Orthorhombic Pr3Ni2Si7 from first principles

The starting structure is that of Ho3Co2Si7 (Amm2), with Ho replaced by Pr, and Co replaced by Ni.

Method
VASP relaxed the atoms and the lattice in PBE, with PBE PAW potentials (Si, Ni_pv, Pr_3), a 520 eV cutoff, Gaussian smearing of 0.1 eV and 6×6×6 k-points along the computed cell's own vectors. The spins are collinear and spin–orbit coupling is left out, so no moment has an orbital part. An atom's moment is the part within a sphere round it, so the atoms' moments needn't add up to the cell's.

Computing times, on virtual CPUs of a shared Intel Xeon server
Method | k-points | Work | Runs | Total CPU time
PBE (VASP) | 6×6×6 | 1 cell of 12 atoms, relaxed | 6 | 4.5 h
A total includes any relaxation, mostly from another method's geometry, and further runs for band edges, spin states, other properties or references, whose cells and meshes can differ.

The 4f electrons of Pr are frozen in the core, as in Pr³⁺, so no computed moment includes theirs. By Hund's rules the free ion has 3.2 μB, from spin and orbit together, and a crystal's field can lower that. The PBE formation energy is against the pure elements, each relaxed by the same method, and has no fitted corrections. In a test on known compounds, such values lay typically 0.05 eV per atom from measured enthalpies, and over 0.18 in one case of ten. It doesn't show whether the crystal is stable against other compounds.

Structure
The crystal is orthorhombic, Amm2 (No. 38), with a = 4.179 Å, b = 4.082 Å, c = 25.855 Å. These and the sites are of the conventional cell, and the computed one has 12 atoms.

Element | Site | Position | Spin moment in PBE, without the 4f electrons of Pr (μB)
Si | 2a | 0, 0, 0.3719 | 0.00
Si | 2a | 0, 0, 0.5574 | 0.00
Si | 2b | 1/2, 0, 0.8729 | 0.00
Si | 2a | 0, 0, 0.0040 | 0.00
Si | 2a | 0, 0, 0.1893 | 0.00
Si | 2b | 1/2, 0, 0.3138 | 0.00
Si | 2b | 1/2, 0, 0.6893 | 0.00
Ni | 2a | 0, 0, 0.6481 | 0.00
Ni | 2a | 0, 0, 0.9120 | 0.00
Pr | 2b | 1/2, 0, 0.0958 | 0.00
Pr | 2b | 1/2, 0, 0.4648 | 0.00
Pr | 2a | 0, 0, 0.7774 | 0.00

Results
Property | Method and value
Net spin moment of the 12-atom cell, without the 4f electrons of Pr | PBE gives 0.00 μB
Formation energy | PBE gives −0.629 eV/atom
Volume | PBE gives 18.38 Å³ per atom

In PBE the state given has no atom with a moment of 0.1 μB or more, and no gap or one of under 0.1 eV. Its spins started with sizes of 1.5 μB on Ni. The crystal was first relaxed from a start with parallel spins, and two other patterns of signs were then tried at that geometry. Both ended with much the same moments as the first. An order that wasn't tried may lie lower. The relaxation kept the symmetry of the atoms and their starting spins. Any distortions of under 0.02 Å were then averaged out.